Relaxed structures: InAl2GaAsSb3

In InAl2GaAsSb3, every Sb atom was replaced by P or Bi. Each began in the structure of InAl2GaAsSb3, and the atoms and the lattice relaxed within its symmetry.

InAl2GaAsSb3 (Pm), relaxed in r2SCAN+D4:
{"group": "Pm", "cell": {"a": 7.492, "b": 4.316, "c": 7.503, "beta": 109.43}, "sites": [["Al", "1a", 0.5096, 0, 0.4906], ["Al", "1b", 0.9834, 0.5, 0.4926], ["As", "1b", 0.6292, 0.5, 0.39], ["Ga", "1a", 0.001, 0, 0.0015], ["In", "1b", 0.505, 0.5, 0.0159], ["Sb", "1a", 0.1253, 0, 0.3746], ["Sb", "1a", 0.6338, 0, 0.8652], ["Sb", "1b", 0.1126, 0.5, 0.8695]]}

InAl2GaAsP3 (Pm), relaxed in r2SCAN:
{"group": "Pm", "cell": {"a": 6.884, "b": 3.98, "c": 6.908, "beta": 109.6}, "sites": [["Al", "1a", 0.503, 0, 0.4948], ["Al", "1b", 0.5018, 0.5, 0.0063], ["As", "1b", 0.3919, 0.5, 0.6309], ["Ga", "1a", 0.9988, 0, 0.9998], ["In", "1b", 0.995, 0.5, 0.4974], ["P", "1a", 0.375, 0, 0.1247], ["P", "1a", 0.8645, 0, 0.6364], ["P", "1b", 0.8699, 0.5, 0.1096]]}

InAl2GaAsP3 (Pm), relaxed in PBEsol:
{"group": "Pm", "cell": {"a": 6.863, "b": 3.972, "c": 6.891, "beta": 109.58}, "sites": [["Al", "1a", 0.5029, 0, 0.494], ["Al", "1b", 0.5019, 0.5, 0.007], ["As", "1b", 0.392, 0.5, 0.6311], ["Ga", "1a", 0.9987, 0, 0.0001], ["In", "1b", 0.9948, 0.5, 0.4973], ["P", "1a", 0.3743, 0, 0.1242], ["P", "1a", 0.865, 0, 0.6365], ["P", "1b", 0.8704, 0.5, 0.1098]]}

InAl2GaAsP3 (Pm), relaxed in r2SCAN+D4:
{"group": "Pm", "cell": {"a": 6.86, "b": 3.966, "c": 6.886, "beta": 109.6}, "sites": [["Al", "1a", 0.5029, 0, 0.4947], ["Al", "1b", 0.5018, 0.5, 0.0064], ["As", "1b", 0.392, 0.5, 0.631], ["Ga", "1a", 0.9989, 0, 0], ["In", "1b", 0.995, 0.5, 0.4973], ["P", "1a", 0.3749, 0, 0.1246], ["P", "1a", 0.8645, 0, 0.6365], ["P", "1b", 0.8699, 0.5, 0.1095]]}

InAl2GaAsBi3 (Pm), relaxed in PBEsol:
{"group": "Pm", "cell": {"a": 7.67, "b": 4.427, "c": 7.688, "beta": 109.31}, "sites": [["Al", "1a", 0.5141, 0, 0.4862], ["Al", "1b", 0.9756, 0.5, 0.4892], ["As", "1b", 0.6278, 0.5, 0.3881], ["Bi", "1a", 0.127, 0, 0.3787], ["Bi", "1a", 0.6337, 0, 0.8642], ["Bi", "1b", 0.1124, 0.5, 0.8683], ["Ga", "1a", 0.0029, 0, 0.0051], ["In", "1b", 0.5065, 0.5, 0.0202]]}

InAl2GaAsBi3 (Pm), relaxed in r2SCAN+D4:
{"group": "Pm", "cell": {"a": 7.672, "b": 4.411, "c": 7.698, "beta": 109.39}, "sites": [["Al", "1a", 0.5137, 0, 0.4876], ["Al", "1b", 0.9764, 0.5, 0.4898], ["As", "1b", 0.6287, 0.5, 0.389], ["Bi", "1a", 0.1263, 0, 0.3766], ["Bi", "1a", 0.6335, 0, 0.8644], ["Bi", "1b", 0.113, 0.5, 0.868], ["Ga", "1a", 0.0018, 0, 0.0034], ["In", "1b", 0.5066, 0.5, 0.0211]]}

InAl2GaAsBi3 (Pm), held on the lattice of InAl2GaAsSb3, relaxed in r2SCAN:
{"group": "Pm", "cell": {"a": 7.519, "b": 4.333, "c": 7.53, "beta": 109.43}, "sites": [["Al", "1a", 0.5133, 0, 0.4861], ["Al", "1b", 0.9756, 0.5, 0.4886], ["As", "1b", 0.6276, 0.5, 0.3902], ["Bi", "1a", 0.1274, 0, 0.3786], ["Bi", "1a", 0.6334, 0, 0.8633], ["Bi", "1b", 0.1128, 0.5, 0.8672], ["Ga", "1a", 0.003, 0, 0.0045], ["In", "1b", 0.5069, 0.5, 0.0215]]}

InAl2GaAsBi3 (Pm), held on the lattice of InAl2GaAsSb3, relaxed in PBEsol:
{"group": "Pm", "cell": {"a": 7.491, "b": 4.321, "c": 7.497, "beta": 109.4}, "sites": [["Al", "1a", 0.5147, 0, 0.4855], ["Al", "1b", 0.9728, 0.5, 0.4873], ["As", "1b", 0.6248, 0.5, 0.3868], ["Bi", "1a", 0.1295, 0, 0.3834], ["Bi", "1a", 0.636, 0, 0.8634], ["Bi", "1b", 0.1108, 0.5, 0.8666], ["Ga", "1a", 0.0063, 0, 0.009], ["In", "1b", 0.5051, 0.5, 0.0179]]}

InAl2GaAsBi3 (Pm), held on the lattice of InAl2GaAsSb3, relaxed in r2SCAN+D4:
{"group": "Pm", "cell": {"a": 7.492, "b": 4.316, "c": 7.503, "beta": 109.43}, "sites": [["Al", "1a", 0.5132, 0, 0.4861], ["Al", "1b", 0.9754, 0.5, 0.4882], ["As", "1b", 0.6274, 0.5, 0.3906], ["Bi", "1a", 0.1276, 0, 0.3788], ["Bi", "1a", 0.6334, 0, 0.8632], ["Bi", "1b", 0.1128, 0.5, 0.8668], ["Ga", "1a", 0.0032, 0, 0.0045], ["In", "1b", 0.5069, 0.5, 0.0219]]}
